ZrCoZn5 (P4/mmm)

The starting structure is a calculated one from the Alexandria database (agm005750908).

Method
r2SCAN: meta-GGA DFT (VASP), gave the structure
PBEsol: plane-wave DFT (VASP), relaxed for itself
MACE-MPA-0: machine-learned potential, relaxed for itself

Computing times, on virtual CPUs of a shared Intel Xeon server
Method | k-points | One run
r2SCAN (VASP) | 10×10×7 | not given
r2SCAN (GPAW) | 10×10×7 | 5.6 min on 8 CPUs
PBEsol (VASP) | 10×10×7 | not given
SCAN+rVV10 (VASP) | 10×10×7 | not given
MACE-MPA-0 | n/a | under 1 s on 1 CPU
PBEsol+DMFT (w2dynamics) | 10×10×6 | not given
One run is the wall time to compute the 7-atom cell from scratch, at fixed geometry with those k-points, plus any analysis of its bands, orbitals and charges, which differs between methods. DMFT's k-points and times are for primitive cells, which can have fewer atoms, and one run covers its bands and all the iterations of its loop.

A machine-learned potential finds that this structure, once disturbed, distorts and gains at least 7 meV per atom. The properties listed below are for a state with no moment on Co. The density of states is a broadened average over interpolated bands, and can be 20% or more from the value at the Fermi level itself.

Structure
The crystal is tetragonal (P4/mmm). Its primitive cell in extended XYZ format, in Å:
7
Lattice="-4.182 0 0 0 -4.182 0 0 0 6.2394" pbc="T T T"
Co 0 0 3.12
Zn -2.091 -2.091 0
Zn 0 -2.091 1.865
Zn 0 -2.091 4.374
Zn -2.091 0 1.865
Zn -2.091 0 4.374
Zr 0 0 0

Stability
At 0 K, MACE-MPA-0 finds it unstable, with imaginary vibration in a supercell of 56 atoms (down to 41i cm⁻¹).

Properties
Method | Formation energy (eV/atom) | Volume per atom (Å³) | Bulk modulus (GPa) | Density of states at E_F (states/eV per atom)
r2SCAN | −0.119 | 15.59 | n/a | 0.60
PBEsol | −0.136 | 15.31 | n/a | 0.69
MACE-MPA-0 | −0.149 | 16.29 | 96 | n/a

It has no band gap in r2SCAN, and the states at the Fermi level are mainly Co d and Zr d. Dynamical mean-field theory (PBEsol+DMFT in w2dynamics; U = 7.3 eV and J = 0.88 eV on Co d) describes the paramagnet at 600 K. Such results depend on U and J. The paramagnet is a Fermi liquid. It has a mass enhancement of 1.3 and no large unscreened d moment.